Computed properties of Sr2Au3Zn4Sn (P-4m2)

The starting structure is a calculated one from the Alexandria database (agm004526660).

The geometry is from r2SCAN (our DFT code, 500 eV cutoff) under symmetry constraints. Values from PBEsol (our DFT code), the machine-learned potential PET-OMat-S and the hybrid HSE06 (our DFT code) follow a separate relaxation.

Computing times, on virtual CPUs of a shared AMD EPYC server
Method | k-points | One run
r2SCAN (our DFT code) | 8×8×3 | 2 min on 1 CPU
r2SCAN (VASP) | 8×8×3 | not given
PBEsol (our DFT code) | 8×8×3 | 72 s on 1 CPU
r2SCAN+D3(BJ)-ATM (our DFT code) | 8×8×3 | 74 s on 1 CPU
TM (VASP) | 8×8×3 | not given
HSE06 (our DFT code) | 8×8×3 | 3.2 min on 8 CPUs
PET-OMat-S | n/a | under 1 s on 1 CPU
One run is the wall time to compute the 10-atom cell from scratch, at fixed geometry with those k-points, plus any analysis of its bands, orbitals and charges, which differs between methods.

HSE06 tends to make a metal's bands too wide and its moments too large, so a GGA is often nearer to measurement. The density of states is a broadened average over interpolated bands, and can be 20% or more from the value at the Fermi level itself.

The crystal is tetragonal (P-4m2). Its primitive cell in JSON:
{"lattice_angstrom": [[4.4427, 0.0, 0.0], [0.0, 4.4427, 0.0], [0.0, 0.0, 10.9939]], "species": ["Zn", "Zn", "Zn", "Zn", "Sr", "Sr", "Sn", "Au", "Au", "Au"], "fractional": [[0.5, 0.5, 0.5], [0.0, 0.0, 0.5], [0.0, 0.5, 0.8582], [0.5, 0.0, 0.1418], [0.0, 0.5, 0.256], [0.5, 0.0, 0.744], [0.5, 0.5, 0.0], [0.0, 0.0, 0.0], [0.0, 0.5, 0.6256], [0.5, 0.0, 0.3744]]}

Method | Formation energy (eV/atom) | Bulk modulus (GPa) | Density of states within 0.4 eV of E_F (states/eV per atom)
r2SCAN | −0.517 | n/a | 0.41
PBEsol | −0.473 | 69 | 0.43
PET-OMat-S | −0.495 | 59 | n/a
HSE06 | −0.469 | 57 | 0.37

At 0 K, PBEsol finds no imaginary vibration at the zone centre.